Crystal record: AlGa2N2P (I-4m2)

AlGa2N2P was modelled from AlB2N2P (I-4m2; itself made from BN by substitution) by replacing B by Ga.

Method
We optimised the atoms and lattice with plane-wave r2SCAN in VASP, keeping the symmetry. We then ran PBE (GPAW) on the result. For comparison we relaxed it with PBEsol (Quantum ESPRESSO) and the machine-learned potential SevenNet-0.

Computing times, on virtual CPUs of a shared server
Method | k-points | One run
r2SCAN (VASP) | 10×10×10 | not given
PBEsol (Quantum ESPRESSO) | 10×10×10 | 1.9 min on 4 CPUs
PBE (GPAW) | 10×10×10 | not given
SevenNet-0 | n/a | under 1 s on 1 CPU
One run is the wall time to compute the 6-atom cell from scratch, at fixed geometry with those k-points, plus any analysis of its bands, orbitals and charges, which differs between methods.

The formation energy's elemental references include orthorhombic P.

Structure
The crystal is tetragonal, I-4m2 (No. 119), with a = 3.411 Å, c = 13.957 Å. Its sites are Ga 4e (0, 0, 0.3568); N 4f (0, 1/2, 0.0657); Al 2a (0, 0, 0); P 2d (1/2, 0, 1/4).

Stability
At 0 K, SevenNet-0 finds no imaginary vibration in a supercell of 24 atoms.

Properties
Property | Method and value
Band gap (eV) | r2SCAN gives 0.48, PBEsol gives 0.08, PBE gives 0.20
Formation energy (eV/atom) | r2SCAN gives −0.726, PBEsol gives −0.637, SevenNet-0 gives −0.507
Volume per atom (Å³) | r2SCAN gives 13.53, PBEsol gives 13.50, SevenNet-0 gives 14.19
Bulk modulus (GPa) | SevenNet-0 gives 109

In r2SCAN the gap is indirect; the valence edge is mainly P p and Ga p; the conduction edge is mainly Ga s and N s.